Computed properties of Ag2CdSnSe3Te (Cm)

This crystal was modelled from Ag2HgSnSe3Te (Cm) by replacing Hg by Cd.

We optimised the atoms and lattice with plane-wave PBEsol in VASP, keeping the symmetry. For comparison we relaxed it with the hybrid HSE06 (VASP) and the machine-learned potential MACE-MPA-0+D3(BJ).

Computing times, on virtual CPUs of a shared Intel Xeon server
Method | k-points | One run
PBEsol (VASP) | 5×5×4 | 3.4 min on 1 CPU
r2SCAN (VASP) | 5×5×4 | 3.7 min on 2 CPUs
HSE12 (VASP) | 3×3×2 | 3.1 min on 8 CPUs
HSE06 (VASP) | 3×3×2 | 2 min on 12 CPUs
MACE-MPA-0+D3(BJ) | n/a | under 1 s on 1 CPU
One run is the wall time to compute the 8-atom cell from scratch, at fixed geometry with those k-points, plus any analysis of its bands, orbitals and charges, which differs between methods. Semilocal runs correct the energies, forces and stresses of HSE12 (VASP) and HSE06 (VASP) for a coarse k-mesh, and a single run's time leaves them out.

Spin-orbit coupling is left out of the properties listed below, though the crystal holds Te. The HSE06 k-mesh is coarse, which can put its gap about 0.1 eV off.

Property | PBEsol | HSE06 | MACE-MPA-0+D3(BJ)
Band gap (eV) | 0.00 | 0.67 | n/a
Formation energy (eV/atom) | −0.251 | −0.410 | −0.263
Volume per atom (Å³) | 28.54 | 29.59 | 28.98
Bulk modulus (GPa) | 50 | n/a | 44
Harmonic-mean electron mass (m_e) | n/a | 0.088 | n/a
Harmonic-mean hole mass (m_e) | n/a | 0.22 | n/a

It has no band gap in PBEsol. The hybrid HSE12 in the program VASP disagrees on the band gap, giving 0.99 eV.

At 0 K, PBEsol finds no imaginary vibration at the zone centre, though MACE-MPA-0+D3(BJ) finds a vibration that is very soft or unstable.

The crystal is monoclinic (Cm). Its primitive cell in extended XYZ format, in Å:
8
Lattice="4.3408 -4.2711 0.0004 4.3408 4.2711 0.0004 -4.2802 0 6.1562" pbc="T T T"
Se 4.38 0 4.52
Se 2.183 2.199 1.432
Se 2.183 -2.199 1.432
Ag 4.362 -2.263 0.012
Ag 4.362 2.263 0.012
Sn 6.449 0 2.986
Te -0.022 0 4.652
Cd 2.222 0 2.956

Cd has 3 Se at 2.67 to 2.68 and 1 Te at 2.81 Å; Ag has 3 Se at 2.59 to 2.60 and 1 Te at 2.73 Å; Sn has 3 Se at 2.58 to 2.59 and 1 Te at 2.77 Å.